Crystal record: MgHg2Be3S6 (Cm)

MgHg2Be3S6 was derived from MgHg2Zn3S6 (Cm; itself made from ZnS by substitution) by replacing Zn by Be.

r2SCAN: meta-GGA DFT (our DFT code), gave the structure
G0W0@r2SCAN: many-body GW (VASP), at the r2SCAN geometry

Computing times, on virtual CPUs of a shared Intel Xeon server
Method | k-points | One run
r2SCAN (our DFT code) | 6×4×6 | 3.5 min on 2 CPUs
r2SCAN50 (our DFT code) | 4×2×4 | 5.5 min on 2 CPUs
HSE06 (our DFT code) | 4×2×4 | 3.4 min on 1 CPU
G0W0@r2SCAN (VASP) | 3×2×3 | not given
One run is the wall time to compute the 12-atom cell from scratch, at fixed geometry with those k-points, plus any analysis of its bands, orbitals and charges, which differs between methods.

The G0W0@r2SCAN gap is rough, as its basis and k-mesh aren't fully converged. Spin-orbit coupling is left out of the properties listed below, though the crystal holds Hg. The formation energy's elemental references include the S8 molecule.

data_MgHg2Be3S6
_symmetry_space_group_name_H-M 'Cm'
_symmetry_Int_Tables_number 8
_cell_length_a 19.74
_cell_length_b 3.69
_cell_length_c 6.253
_cell_angle_alpha 90
_cell_angle_beta 90.19
_cell_angle_gamma 90
loop_
_atom_site_label
_atom_site_fract_x
_atom_site_fract_y
_atom_site_fract_z
Mg1 0.4462 0 0.5029
S1 0.5652 0 0.4115
S2 0.4295 0 0.8896
S3 0.8904 0 0.3383
S4 0.7779 0 0.9167
S5 0.2084 0 0.3323
S6 0.1293 0 0.8341
Be1 0.8827 0 0.0057
Be2 0.2229 0 0.9985
Be3 0.1169 0 0.4948
Hg1 0.5557 0 0.0063
Hg2 0.7751 0 0.5194

Band gap (eV): r2SCAN gives 1.99, G0W0@r2SCAN gives 2.89
Formation energy (eV/atom): r2SCAN gives −0.912
Volume per atom (Å³): r2SCAN gives 18.98
Mean static permittivity: r2SCAN gives 10.9

In r2SCAN the gap is direct; the valence edge is mainly S p; the conduction edge is mainly Hg s, S p and S s. r2SCAN50 typically makes a semiconductor's gap 2.2 eV too wide. The hybrid r2SCAN50 in our DFT code disagrees on the band gap, giving 5.12 eV.

At 0 K, r2SCAN finds no imaginary vibration at the zone centre.